Relaxed structures: PtCoGe

The outermost plane of Co on both faces of a (010) film of PtCoGe was replaced by Ni, Ru or Ir. The film has 15 atoms in its cell. They relaxed, at the in-plane lattice that an earlier step gave it.

A (010) film of PtCoGe, about 9 Å thick (on the ordered crystal's own axes), relaxed in PBEsol:
15
Lattice="5.806 0.0022 0 -0.6206 3.7213 0 0 0 20.3845" pbc="T T F"
Ge 0.989 2.551 6.435
Co 2.753 0.92 6.605
Pt 4.34 2.963 6.628
Pt 0.841 0.697 8.311
Ge 4.231 1.182 8.382
Co 2.417 2.819 8.366
Co 2.719 0.935 10.192
Ge 0.96 2.544 10.192
Pt 4.382 3.08 10.192
Ge 4.231 1.182 12.003
Co 2.417 2.819 12.019
Pt 0.841 0.697 12.073
Co 2.753 0.92 13.78
Pt 4.34 2.963 13.756
Ge 0.989 2.551 13.949

A (010) film of PtCoGe, about 9 Å thick (on the ordered crystal's own axes), relaxed in r2SCAN:
15
Lattice="5.806 0.0022 0 -0.6206 3.7213 0 0 0 20.3845" pbc="T T F"
Ge 1.002 2.555 6.401
Co 2.742 0.92 6.574
Pt 4.357 2.945 6.593
Pt 0.825 0.714 8.297
Co 2.42 2.821 8.348
Ge 4.214 1.177 8.362
Co 2.717 0.935 10.192
Ge 0.975 2.556 10.192
Pt 4.395 3.067 10.192
Ge 4.214 1.177 12.023
Co 2.42 2.821 12.037
Pt 0.825 0.714 12.088
Co 2.742 0.92 13.81
Pt 4.357 2.945 13.792
Ge 1.002 2.555 13.984

A (010) film of PtCoGe, about 9 Å thick (on the ordered crystal's own axes), with Ni for the outermost Co, spin-polarized, relaxed in PBEsol:
15
Lattice="5.806 0.0022 0 -0.6206 3.7213 0 0 0 20.5124" pbc="T T F"
Ge 0.962 2.553 6.542
Ni 2.736 0.921 6.644
Pt 4.339 2.99 6.685
Pt 0.835 0.696 8.387
Ge 4.234 1.181 8.429
Co 2.43 2.817 8.427
Co 2.738 0.919 10.256
Ge 0.988 2.539 10.256
Pt 4.403 3.045 10.256
Pt 0.835 0.696 12.126
Ge 4.234 1.181 12.083
Co 2.43 2.817 12.085
Pt 4.339 2.99 13.828
Ni 2.736 0.921 13.868
Ge 0.962 2.553 13.971

A (010) film of PtCoGe, about 9 Å thick (on the ordered crystal's own axes), with Ni for the outermost Co, spin-polarized, relaxed in r2SCAN (doubtful):
15
Lattice="5.806 0.0022 0 -0.6206 3.7213 0 0 0 20.5124" pbc="T T F"
Ge 0.958 2.537 6.444
Ni 2.728 0.909 6.578
Pt 4.337 2.996 6.635
Pt 0.842 0.712 8.368
Ge 4.254 1.197 8.378
Co 2.434 2.804 8.364
Co 2.734 0.919 10.256
Ge 0.975 2.542 10.256
Pt 4.387 3.05 10.256
Pt 0.842 0.712 12.144
Ge 4.254 1.197 12.134
Co 2.434 2.804 12.148
Ni 2.728 0.909 13.934
Pt 4.337 2.996 13.877
Ge 0.958 2.537 14.069

A (010) film of PtCoGe, about 9 Å thick (on the ordered crystal's own axes), with Ru for the outermost Co, spin-polarized, relaxed in PBEsol:
15
Lattice="5.806 0.0022 0 -0.6206 3.7213 0 0 0 20.5124" pbc="T T F"
Ge 0.946 2.472 6.391
Ru 2.802 0.889 6.537
Pt 4.399 2.971 6.675
Pt 0.831 0.708 8.369
Co 2.399 2.837 8.396
Ge 4.229 1.22 8.486
Co 2.69 0.948 10.256
Ge 0.942 2.555 10.256
Pt 4.359 3.125 10.256
Ge 4.229 1.22 12.027
Pt 0.831 0.708 12.143
Co 2.399 2.837 12.117
Pt 4.399 2.971 13.838
Ru 2.802 0.889 13.975
Ge 0.946 2.472 14.122

A (010) film of PtCoGe, about 9 Å thick (on the ordered crystal's own axes), with Ru for the outermost Co, spin-polarized, relaxed in r2SCAN (doubtful):
15
Lattice="5.806 0.0022 0 -0.6206 3.7213 0 0 0 20.5124" pbc="T T F"
Ge 0.943 2.412 6.221
Ru 2.786 0.844 6.502
Pt 4.432 2.964 6.596
Co 2.384 2.891 8.314
Pt 0.823 0.744 8.359
Ge 4.265 1.283 8.438
Co 2.704 0.91 10.256
Ge 0.901 2.521 10.256
Pt 4.332 3.114 10.256
Ge 4.265 1.283 12.074
Pt 0.823 0.744 12.154
Co 2.384 2.891 12.198
Pt 4.432 2.964 13.917
Ru 2.786 0.844 14.01
Ge 0.943 2.412 14.291

A (010) film of PtCoGe, about 9 Å thick (on the ordered crystal's own axes), with Ir for the outermost Co, relaxed in PBEsol:
15
Lattice="5.806 0.0022 0 -0.6206 3.7213 0 0 0 20.5124" pbc="T T F"
Ge 0.956 2.489 6.316
Ir 2.776 0.881 6.542
Pt 4.406 2.978 6.658
Pt 0.812 0.705 8.378
Co 2.412 2.821 8.411
Ge 4.23 1.223 8.484
Co 2.698 0.949 10.256
Ge 0.952 2.557 10.256
Pt 4.368 3.121 10.256
Ge 4.23 1.223 12.028
Pt 0.812 0.705 12.134
Co 2.412 2.821 12.101
Pt 4.406 2.978 13.854
Ir 2.776 0.881 13.971
Ge 0.956 2.489 14.196

A (010) film of PtCoGe, about 9 Å thick (on the ordered crystal's own axes), with Ir for the outermost Co, relaxed in r2SCAN:
15
Lattice="5.806 0.0022 0 -0.6206 3.7213 0 0 0 20.5124" pbc="T T F"
Ge 0.975 2.487 6.265
Ir 2.771 0.874 6.509
Pt 4.433 2.959 6.632
Pt 0.789 0.733 8.363
Co 2.412 2.823 8.396
Ge 4.207 1.218 8.468
Co 2.69 0.951 10.256
Ge 0.961 2.571 10.256
Pt 4.378 3.114 10.256
Ge 4.207 1.218 12.044
Pt 0.789 0.733 12.15
Co 2.412 2.823 12.116
Pt 4.433 2.959 13.881
Ir 2.771 0.874 14.003
Ge 0.975 2.487 14.248
